Relaxed structures: Hf3Zr3TiN8

One point defect at a time was put into Hf3Zr3TiN8: Ti-on-Hf antisite; Zr-on-Hf antisite. The perfect cell has 30 atoms. Its lattice was held, and the atoms relaxed.

A neutral Ti-on-Hf antisite in Hf3Zr3TiN8 (R-3m), 30-atom cell, relaxed in r2SCAN:
{"group": "C2/m", "cell": {"a": 10.98, "b": 6.339, "c": 11.036, "beta": 109.37}, "sites": [["Hf", "2d", 0, 0.5, 0.5], ["Hf", "4e", 0.25, 0.25, 0], ["Hf", "4f", 0.25, 0.25, 0.5], ["N", "4i", 0.1189, 0.5, 0.8851], ["N", "4i", 0.1198, 0, 0.3843], ["N", "4i", 0.1249, 0, 0.8808], ["N", "4i", 0.1264, 0.5, 0.3779], ["N", "8j", 0.1167, 0.2606, 0.1141], ["N", "8j", 0.1171, 0.2363, 0.6157], ["Ti", "2a", 0, 0, 0], ["Ti", "2b", 0, 0.5, 0], ["Ti", "2c", 0, 0, 0.5], ["Zr", "4i", 0.2496, 0, 0.7506], ["Zr", "8j", 0.0014, 0.2479, 0.2471]]}

A neutral Ti-on-Hf antisite in Hf3Zr3TiN8 (R-3m), 30-atom cell, relaxed in PBEsol:
{"group": "C2/m", "cell": {"a": 10.916, "b": 6.303, "c": 10.961, "beta": 109.39}, "sites": [["Hf", "2a", 0, 0, 0], ["Hf", "4e", 0.25, 0.25, 0], ["Hf", "4f", 0.25, 0.25, 0.5], ["N", "4i", 0.1189, 0, 0.3843], ["N", "4i", 0.1198, 0.5, 0.8836], ["N", "4i", 0.1242, 0.5, 0.3806], ["N", "4i", 0.1262, 0, 0.8771], ["N", "8j", 0.1168, 0.2409, 0.6145], ["N", "8j", 0.1176, 0.2632, 0.1166], ["Ti", "2b", 0, 0.5, 0], ["Ti", "2c", 0, 0, 0.5], ["Ti", "2d", 0, 0.5, 0.5], ["Zr", "4i", 0.2497, 0.5, 0.251], ["Zr", "8j", 0.0012, 0.2519, 0.7474]]}

A neutral Zr-on-Hf antisite in Hf3Zr3TiN8 (R-3m), 30-atom cell, relaxed in r2SCAN:
{"group": "C2/m", "cell": {"a": 10.98, "b": 6.339, "c": 11.036, "beta": 109.37}, "sites": [["Hf", "2d", 0, 0.5, 0.5], ["Hf", "4e", 0.25, 0.25, 0], ["Hf", "4f", 0.25, 0.25, 0.5], ["N", "4i", 0.1195, 0, 0.3845], ["N", "4i", 0.1195, 0.5, 0.8846], ["N", "4i", 0.1262, 0.5, 0.379], ["N", "4i", 0.1277, 0, 0.8775], ["N", "8j", 0.1173, 0.237, 0.6152], ["N", "8j", 0.1183, 0.2657, 0.1164], ["Ti", "2b", 0, 0.5, 0], ["Ti", "2c", 0, 0, 0.5], ["Zr", "2a", 0, 0, 0], ["Zr", "4i", 0.2497, 0.5, 0.2501], ["Zr", "8j", 0.0001, 0.2498, 0.7501]]}

A neutral Zr-on-Hf antisite in Hf3Zr3TiN8 (R-3m), 30-atom cell, relaxed in PBEsol:
{"group": "C2/m", "cell": {"a": 10.916, "b": 6.303, "c": 10.961, "beta": 109.39}, "sites": [["Hf", "2a", 0, 0, 0], ["Hf", "4e", 0.25, 0.25, 0], ["Hf", "4f", 0.25, 0.25, 0.5], ["N", "4i", 0.1195, 0.5, 0.8838], ["N", "4i", 0.1196, 0, 0.3838], ["N", "4i", 0.126, 0, 0.8783], ["N", "4i", 0.1272, 0.5, 0.377], ["N", "8j", 0.1178, 0.2625, 0.116], ["N", "8j", 0.1185, 0.2351, 0.617], ["Ti", "2b", 0, 0.5, 0], ["Ti", "2c", 0, 0, 0.5], ["Zr", "2d", 0, 0.5, 0.5], ["Zr", "4i", 0.2498, 0, 0.7502], ["Zr", "8j", 0.0001, 0.2502, 0.2501]]}
